Relaxed structures: Ga3AlP3Sb

In Ga3AlP3Sb, every Ga atom was replaced by B or In. Each began in the structure of Ga3AlP3Sb, and the atoms and the lattice relaxed within its symmetry.

Ga3AlP3Sb (Cm), relaxed in HSE06 (our DFT code):
{"group": "Cm", "cell": {"a": 13.203, "b": 3.982, "c": 6.905, "beta": 100.03}, "sites": [["Al", "2a", 0.4966, 0, 0.5005], ["Ga", "2a", 0.0147, 0, 0.0048], ["Ga", "2a", 0.2413, 0, 0.7244], ["Ga", "2a", 0.2473, 0.5, 0.2694], ["P", "2a", 0.0591, 0, 0.68], ["P", "2a", 0.0653, 0.5, 0.1965], ["P", "2a", 0.3122, 0, 0.4365], ["Sb", "2a", 0.3136, 0.5, 0.9379]]}

Ga3AlP3Sb (Cm), relaxed in PBEsol (our DFT code):
{"group": "Cm", "cell": {"a": 13.152, "b": 3.967, "c": 6.876, "beta": 100.05}, "sites": [["Al", "2a", 0.4964, 0, 0.5007], ["Ga", "2a", 0.0151, 0, 0.005], ["Ga", "2a", 0.2412, 0, 0.724], ["Ga", "2a", 0.2471, 0.5, 0.2694], ["P", "2a", 0.0593, 0, 0.6806], ["P", "2a", 0.0653, 0.5, 0.1961], ["P", "2a", 0.3118, 0, 0.436], ["Sb", "2a", 0.3138, 0.5, 0.938]]}

Ga3AlP3Sb (Cm), relaxed in r2SCAN (our DFT code):
{"group": "Cm", "cell": {"a": 13.187, "b": 3.978, "c": 6.895, "beta": 100.05}, "sites": [["Al", "2a", 0.4966, 0, 0.5006], ["Ga", "2a", 0.0148, 0, 0.0048], ["Ga", "2a", 0.2413, 0, 0.7244], ["Ga", "2a", 0.2472, 0.5, 0.2693], ["P", "2a", 0.0593, 0, 0.6803], ["P", "2a", 0.0654, 0.5, 0.1963], ["P", "2a", 0.3119, 0, 0.4365], ["Sb", "2a", 0.3136, 0.5, 0.9378]]}

Ga3AlP3Sb (Cm), relaxed in LDA (CP2K):
{"group": "Cm", "cell": {"a": 13.057, "b": 3.94, "c": 6.827, "beta": 100.07}, "sites": [["Al", "2a", 0.4965, 0, 0.5006], ["Ga", "2a", 0.0148, 0, 0.0047], ["Ga", "2a", 0.2415, 0, 0.7249], ["Ga", "2a", 0.2472, 0.5, 0.2691], ["P", "2a", 0.0593, 0, 0.6803], ["P", "2a", 0.0652, 0.5, 0.1961], ["P", "2a", 0.3119, 0, 0.4363], ["Sb", "2a", 0.3137, 0.5, 0.9379]]}

B3AlP3Sb (Cm), relaxed in PBEsol (our DFT code):
{"group": "Cm", "cell": {"a": 11.67, "b": 3.449, "c": 6.085, "beta": 99.53}, "sites": [["Al", "2a", 0.493, 0, 0.4987], ["B", "2a", 0.02, 0, 0.0041], ["B", "2a", 0.2398, 0.5, 0.2617], ["B", "2a", 0.2437, 0, 0.7296], ["P", "2a", 0.0705, 0.5, 0.1676], ["P", "2a", 0.075, 0, 0.7191], ["P", "2a", 0.2881, 0, 0.4321], ["Sb", "2a", 0.3199, 0.5, 0.9371]]}

B3AlP3Sb (Cm), relaxed in r2SCAN (our DFT code):
{"group": "Cm", "cell": {"a": 11.712, "b": 3.469, "c": 6.11, "beta": 99.57}, "sites": [["Al", "2a", 0.4936, 0, 0.4993], ["B", "2a", 0.0198, 0, 0.0032], ["B", "2a", 0.2398, 0.5, 0.2619], ["B", "2a", 0.2435, 0, 0.7296], ["P", "2a", 0.0704, 0.5, 0.1686], ["P", "2a", 0.0745, 0, 0.7177], ["P", "2a", 0.2892, 0, 0.4331], ["Sb", "2a", 0.3193, 0.5, 0.9366]]}

B3AlP3Sb (Cm), relaxed in LDA (CP2K):
{"group": "Cm", "cell": {"a": 11.586, "b": 3.43, "c": 6.042, "beta": 99.56}, "sites": [["Al", "2a", 0.4934, 0, 0.4988], ["B", "2a", 0.0197, 0, 0.0038], ["B", "2a", 0.24, 0.5, 0.2618], ["B", "2a", 0.2436, 0, 0.73], ["P", "2a", 0.0704, 0.5, 0.168], ["P", "2a", 0.0746, 0, 0.7182], ["P", "2a", 0.2887, 0, 0.4325], ["Sb", "2a", 0.3196, 0.5, 0.9369]]}

In3AlP3Sb (Cm), relaxed in PBEsol (our DFT code):
{"group": "Cm", "cell": {"a": 13.87, "b": 4.188, "c": 7.273, "beta": 99.92}, "sites": [["Al", "2a", 0.4976, 0, 0.5], ["In", "2a", 0.0141, 0, 0.0053], ["In", "2a", 0.2384, 0, 0.7185], ["In", "2a", 0.2499, 0.5, 0.2748], ["P", "2a", 0.052, 0, 0.6637], ["P", "2a", 0.0635, 0.5, 0.2112], ["P", "2a", 0.3232, 0, 0.4393], ["Sb", "2a", 0.3112, 0.5, 0.9372]]}

In3AlP3Sb (Cm), relaxed in LDA (CP2K):
{"group": "Cm", "cell": {"a": 13.774, "b": 4.16, "c": 7.222, "beta": 99.94}, "sites": [["Al", "2a", 0.4975, 0, 0.5001], ["In", "2a", 0.014, 0, 0.005], ["In", "2a", 0.2387, 0, 0.7191], ["In", "2a", 0.2498, 0.5, 0.2744], ["P", "2a", 0.0521, 0, 0.6635], ["P", "2a", 0.0633, 0.5, 0.2113], ["P", "2a", 0.3234, 0, 0.4394], ["Sb", "2a", 0.3112, 0.5, 0.9372]]}

In3AlP3Sb (Cm), held on the lattice of Ga3AlP3Sb, relaxed in HSE06 (our DFT code):
{"group": "Cm", "cell": {"a": 13.203, "b": 3.982, "c": 6.905, "beta": 100.03}, "sites": [["Al", "2a", 0.4983, 0, 0.5063], ["In", "2a", 0.0171, 0, 0.0091], ["In", "2a", 0.2363, 0, 0.7112], ["In", "2a", 0.2489, 0.5, 0.2719], ["P", "2a", 0.0496, 0, 0.6662], ["P", "2a", 0.0622, 0.5, 0.2166], ["P", "2a", 0.325, 0, 0.4344], ["Sb", "2a", 0.3127, 0.5, 0.9342]]}

In3AlP3Sb (Cm), held on the lattice of Ga3AlP3Sb, relaxed in PBEsol (our DFT code):
{"group": "Cm", "cell": {"a": 13.152, "b": 3.967, "c": 6.876, "beta": 100.05}, "sites": [["Al", "2a", 0.4973, 0, 0.5336], ["In", "2a", 0.0165, 0, 0.0389], ["In", "2a", 0.2326, 0, 0.68], ["In", "2a", 0.2494, 0.5, 0.2436], ["P", "2a", 0.0491, 0, 0.6945], ["P", "2a", 0.0646, 0.5, 0.2453], ["P", "2a", 0.3268, 0, 0.4091], ["Sb", "2a", 0.3137, 0.5, 0.905]]}

In3AlP3Sb (Cm), held on the lattice of Ga3AlP3Sb, relaxed in r2SCAN (our DFT code):
{"group": "Cm", "cell": {"a": 13.187, "b": 3.978, "c": 6.896, "beta": 100.05}, "sites": [["Al", "2a", 0.4982, 0, 0.5082], ["In", "2a", 0.0174, 0, 0.0109], ["In", "2a", 0.2359, 0, 0.7089], ["In", "2a", 0.249, 0.5, 0.2703], ["P", "2a", 0.0492, 0, 0.6676], ["P", "2a", 0.0622, 0.5, 0.2188], ["P", "2a", 0.3253, 0, 0.4329], ["Sb", "2a", 0.3128, 0.5, 0.9324]]}

In3AlP3Sb (Cm), held on the lattice of Ga3AlP3Sb, relaxed in LDA (CP2K):
{"group": "Cm", "cell": {"a": 13.057, "b": 3.941, "c": 6.827, "beta": 100.07}, "sites": [["Al", "2a", 0.498, 0, 0.5259], ["In", "2a", 0.0167, 0, 0.0294], ["In", "2a", 0.2345, 0, 0.6896], ["In", "2a", 0.2489, 0.5, 0.2524], ["P", "2a", 0.0492, 0, 0.6853], ["P", "2a", 0.0631, 0.5, 0.2368], ["P", "2a", 0.3267, 0, 0.4162], ["Sb", "2a", 0.3129, 0.5, 0.9143]]}
